Hexagonal AlB5P6 from first principles

AlB5P6 was built from AlB5N6 (P-62m; itself made from BN by substitution) by replacing N by P.

Method
The geometry is from PBE+D3(BJ) (Quantum ESPRESSO, 40 Ry cutoff) under symmetry constraints. Single-point runs followed with r2SCAN+rVV10 (VASP).

Computing times, on virtual CPUs of a shared server
Method | k-points | One run
PBE+D3(BJ) (Quantum ESPRESSO) | 6×6×4 | 2.8 min on 2 CPUs
r2SCAN+rVV10 (VASP) | 6×6×4 | not given
One run is the wall time to compute the 12-atom cell from scratch, at fixed geometry with those k-points, plus any analysis of its bands, orbitals and charges, which differs between methods.

A machine-learned potential finds that this structure, once disturbed, distorts and gains at least 55 meV per atom. The formation energy's elemental references include orthorhombic P.

Properties
Property | Method and value
Band gap (eV) | PBE+D3(BJ) gives 0.40, r2SCAN+rVV10 gives 0.55
Formation energy (eV/atom) | PBE+D3(BJ) gives 0.120
Volume per atom (Å³) | PBE+D3(BJ) gives 16.37

In PBE+D3(BJ) the gap is indirect; the valence edge is mainly P p; the conduction edge is mainly B p.

Stability
In PBE+D3(BJ) it is unstable against its elements.

Structure
The crystal is hexagonal (P-62m). Its primitive cell in extended XYZ format, in Å:
12
Lattice="-2.8793 -4.987 0 5.7585 0 0 0 0 6.839" pbc="T T T"
B 1.929 0 0
B 2.879 -1.662 3.42
B -0.964 -1.67 0
B 0 -3.325 3.42
B 1.915 -3.317 0
P 2.879 -1.662 0
P 1.085 -1.879 3.42
P 0 -3.325 0
P -1.794 -3.108 3.42
P 0 0 0
P 3.589 0 3.42
Al 0 0 3.42

Al has 3 P at 2.17 Å; B has 3 P at 1.81 to 1.93 Å.